Relaxed structures: TiV2C2

The outermost plane of Ti on both faces of a (11-20) film of TiV2C2 was replaced by Cr, Zr or Mo. The film has 25 atoms in its cell. They relaxed, at the in-plane lattice that an earlier step gave it.

A (11-20) film of TiV2C2, about 7 Å thick (on the ordered crystal's own axes), relaxed in PBEsol:
25
Lattice="7.1316 -0.0004 0 -1.2096 4.9419 0 0 0 18.8745" pbc="T T F"
C 5.513 0.561 6.496
C 0.409 4.38 6.496
Ti -0.605 2.471 6.577
V 2.246 1.188 6.744
V 3.676 3.753 6.744
Ti 0 0 7.909
C 0.842 1.938 7.899
C 5.08 3.004 7.899
V 4.422 1.131 8.011
V 1.5 3.81 8.011
C 5.689 0.531 9.437
V 2.089 1.324 9.437
Ti -0.605 2.471 9.437
V 3.833 3.617 9.437
C 0.233 4.41 9.437
V 4.422 1.131 10.864
V 1.5 3.81 10.864
Ti 0 0 10.965
C 0.842 1.938 10.975
C 5.08 3.004 10.975
V 2.246 1.188 12.131
V 3.676 3.753 12.131
Ti -0.605 2.471 12.297
C 5.513 0.561 12.379
C 0.409 4.38 12.379

A (11-20) film of TiV2C2, about 7 Å thick (on the ordered crystal's own axes), relaxed in r2SCAN:
25
Lattice="7.1316 -0.0004 0 -1.2096 4.9419 0 0 0 18.8745" pbc="T T F"
C 5.504 0.561 6.465
Ti -0.605 2.471 6.543
C 0.417 4.38 6.465
V 2.248 1.193 6.705
V 3.674 3.749 6.705
Ti 0 0 7.897
C 0.844 1.935 7.878
C 5.078 3.006 7.878
V 4.411 1.134 7.991
V 1.511 3.807 7.991
C 5.685 0.532 9.437
V 2.088 1.322 9.437
Ti -0.605 2.471 9.437
V 3.834 3.62 9.437
C 0.237 4.41 9.437
V 4.411 1.134 10.883
V 1.511 3.807 10.883
Ti 0 0 10.978
C 0.844 1.935 10.997
C 5.078 3.006 10.997
V 2.248 1.193 12.17
V 3.674 3.749 12.17
Ti -0.605 2.471 12.331
C 5.504 0.561 12.41
C 0.417 4.38 12.41

A (11-20) film of TiV2C2, about 7 Å thick (on the ordered crystal's own axes), with Cr for the outermost Ti, spin-polarized, relaxed in PBEsol:
25
Lattice="7.1316 -0.0004 0 -1.2096 4.9419 0 0 0 18.8825" pbc="T T F"
C 5.621 0.689 6.489
C 0.301 4.253 6.489
V 2.223 1.075 6.723
V 3.699 3.866 6.723
Cr -0.605 2.471 6.802
Ti 0 0 7.915
C 0.863 1.904 7.909
C 5.059 3.038 7.909
V 4.427 1.155 7.989
V 1.495 3.787 7.989
C 5.668 0.548 9.441
V 2.067 1.321 9.441
Ti -0.605 2.471 9.441
V 3.855 3.62 9.441
C 0.254 4.394 9.441
V 4.427 1.155 10.894
V 1.495 3.787 10.894
Ti 0 0 10.968
C 0.863 1.904 10.974
C 5.059 3.038 10.974
Cr -0.605 2.471 12.081
V 2.223 1.075 12.16
V 3.699 3.866 12.16
C 5.621 0.689 12.393
C 0.301 4.253 12.393

A (11-20) film of TiV2C2, about 7 Å thick (on the ordered crystal's own axes), with Cr for the outermost Ti, spin-polarized, relaxed in r2SCAN (doubtful):
25
Lattice="7.1316 -0.0004 0 -1.2096 4.9419 0 0 0 18.8825" pbc="T T F"
C 5.579 0.644 6.478
C 0.343 4.297 6.478
V 2.24 1.138 6.637
V 3.682 3.803 6.637
Cr -0.605 2.471 6.679
Ti 0 0 7.893
C 0.885 1.906 7.883
C 5.037 3.036 7.883
V 4.42 1.15 7.98
V 1.502 3.791 7.98
C 5.679 0.542 9.441
V 2.084 1.323 9.441
Ti -0.605 2.471 9.441
V 3.838 3.618 9.441
C 0.243 4.399 9.441
V 4.42 1.15 10.902
V 1.502 3.791 10.902
Ti 0 0 10.99
C 0.885 1.906 11
C 5.037 3.036 11
V 2.24 1.138 12.246
Cr -0.605 2.471 12.203
V 3.682 3.803 12.246
C 5.579 0.644 12.404
C 0.343 4.297 12.404

A (11-20) film of TiV2C2, about 7 Å thick (on the ordered crystal's own axes), with Zr for the outermost Ti, spin-polarized, relaxed in PBEsol:
25
Lattice="7.1316 -0.0004 0 -1.2096 4.9419 0 0 0 18.8825" pbc="T T F"
Zr -0.605 2.471 6.351
C 5.476 0.483 6.5
C 0.445 4.458 6.5
V 2.285 1.258 6.715
V 3.637 3.683 6.715
Ti 0 0 7.908
C 0.854 1.945 7.9
C 5.068 2.997 7.9
V 4.417 1.115 8.017
V 1.504 3.827 8.017
C 5.693 0.518 9.441
V 2.079 1.347 9.441
Ti -0.605 2.471 9.441
V 3.842 3.595 9.441
C 0.229 4.424 9.441
V 4.417 1.115 10.866
V 1.504 3.827 10.866
Ti 0 0 10.975
C 0.854 1.945 10.982
C 5.068 2.997 10.982
V 2.285 1.258 12.168
V 3.637 3.683 12.168
C 5.476 0.483 12.382
C 0.445 4.458 12.382
Zr -0.605 2.471 12.532

A (11-20) film of TiV2C2, about 7 Å thick (on the ordered crystal's own axes), with Zr for the outermost Ti, spin-polarized, relaxed in r2SCAN (doubtful):
25
Lattice="7.1316 -0.0004 0 -1.2096 4.9419 0 0 0 18.8825" pbc="T T F"
Zr -0.605 2.471 6.315
C 5.471 0.483 6.473
C 0.451 4.458 6.473
V 2.305 1.266 6.675
V 3.617 3.675 6.675
Ti 0 0 7.888
C 0.852 1.947 7.877
C 5.07 2.995 7.877
V 4.422 1.115 8.004
V 1.5 3.826 8.004
C 5.693 0.514 9.441
V 2.082 1.352 9.441
Ti -0.605 2.471 9.441
V 3.84 3.59 9.441
C 0.229 4.427 9.441
V 4.422 1.115 10.878
V 1.5 3.826 10.878
Ti 0 0 10.995
C 0.852 1.947 11.005
C 5.07 2.995 11.005
V 2.305 1.266 12.208
V 3.617 3.675 12.208
C 5.471 0.483 12.41
C 0.451 4.458 12.41
Zr -0.605 2.471 12.567

A (11-20) film of TiV2C2, about 7 Å thick (on the ordered crystal's own axes), with Mo for the outermost Ti, spin-polarized, relaxed in PBEsol:
25
Lattice="7.1316 -0.0004 0 -1.2096 4.9419 0 0 0 18.8825" pbc="T T F"
C 5.548 0.6 6.45
C 0.374 4.342 6.45
V 2.244 1.168 6.694
Mo -0.605 2.471 6.661
V 3.678 3.773 6.694
Ti 0 0 7.898
C 0.87 1.923 7.922
C 5.052 3.018 7.922
V 4.408 1.121 7.992
V 1.514 3.821 7.992
C 5.676 0.532 9.441
V 2.055 1.34 9.441
Ti -0.605 2.471 9.441
V 3.867 3.602 9.441
C 0.246 4.409 9.441
V 4.408 1.121 10.891
V 1.514 3.821 10.891
Ti 0 0 10.984
C 0.87 1.923 10.96
C 5.052 3.018 10.96
V 2.244 1.168 12.189
Mo -0.605 2.471 12.222
V 3.678 3.773 12.189
C 5.548 0.6 12.433
C 0.374 4.342 12.433

A (11-20) film of TiV2C2, about 7 Å thick (on the ordered crystal's own axes), with Mo for the outermost Ti, spin-polarized, relaxed in r2SCAN (doubtful):
25
Lattice="7.1316 -0.0004 0 -1.2096 4.9419 0 0 0 18.8825" pbc="T T F"
C 5.548 0.596 6.43
C 0.374 4.345 6.43
V 2.258 1.196 6.643
Mo -0.605 2.471 6.629
V 3.664 3.746 6.643
Ti 0 0 7.876
C 0.862 1.932 7.904
C 5.06 3.01 7.904
V 4.411 1.116 7.975
V 1.511 3.825 7.975
C 5.673 0.526 9.441
V 2.052 1.342 9.441
Ti -0.605 2.471 9.441
V 3.87 3.599 9.441
C 0.249 4.416 9.441
V 4.411 1.116 10.907
V 1.511 3.825 10.907
Ti 0 0 11.006
C 0.862 1.932 10.979
C 5.06 3.01 10.979
V 2.258 1.196 12.239
V 3.664 3.746 12.239
Mo -0.605 2.471 12.254
C 5.548 0.596 12.452
C 0.374 4.345 12.452
